Tetragonal LuSc3Nb4Si4 from first principles

This crystal was derived from ScNbSi (P4/nmm) by replacing 25% of the Sc by Lu in an ordered pattern.

Method
We optimised the atoms and lattice with plane-wave r2SCAN in our DFT code, keeping the symmetry. We then ran the hybrid HSE06 (our DFT code) on the result. For comparison we relaxed it with PBEsol (our DFT code) and the machine-learned potential PET-MAD-S 1.6.

Computing times, on virtual CPUs of a shared AMD EPYC server
Method | k-points | One run
r2SCAN (our DFT code) | 6×6×6 | 94 s on 1 CPU
r2SCAN (GPAW) | 6×6×6 | not given
PBEsol (our DFT code) | 6×6×6 | 46 s on 1 CPU
r2SCAN-L (VASP) | 6×6×6 | not given
HSE06 (our DFT code) | 6×6×6 | 63 s on 8 CPUs
HSE03 (our DFT code) | 6×6×6 | 68 s on 8 CPUs
PET-MAD-S 1.6 | n/a | under 1 s on 1 CPU
One run is the wall time to compute the 12-atom cell from scratch, at fixed geometry with those k-points, plus any analysis of its bands, orbitals and charges, which differs between methods.

HSE06 tends to make a metal's bands too wide and its moments too large, so a GGA is often nearer to measurement. The density of states is a broadened average over interpolated bands, and can be 20% or more from the value at the Fermi level itself.

Structure
The crystal is tetragonal (I4mm). Its primitive cell in POSCAR format:
LuSc3Nb4Si4
1.0
-3.9141 3.9141 0
-3.9141 -3.9141 0
3.9141 0 7.3935
Si Lu Sc Nb
4 1 3 4
Direct
0.1225 0.1225 0.7451
0.6201 0.6201 0.7402
0.3783 0.8783 0.2566
0.8783 0.3783 0.2566
0.9282 0.9282 0.3565
0.4261 0.4261 0.3523
0.5741 0.0741 0.6483
0.0741 0.5741 0.6483
0.9994 0.9994 0.9991
0.4997 0.4997 0.9991
0.9994 0.4997 0.9991
0.4997 0.9994 0.9991

Stability
At 0 K, PBEsol finds it unstable against strain.

Properties
Formation energy (eV/atom): r2SCAN gives −0.694, PBEsol gives −0.676, PET-MAD-S 1.6 gives −0.690
Volume per atom (Å³): r2SCAN gives 18.88, PBEsol gives 18.36, PET-MAD-S 1.6 gives 18.79
Density of states within 0.4 eV of E_F (states/eV per atom): r2SCAN gives 0.72, HSE06 gives 0.63, PBEsol gives 0.78

It has no band gap in r2SCAN, and the states at the Fermi level are mainly Sc d and Nb d. It has none in HSE06 or HSE03 either.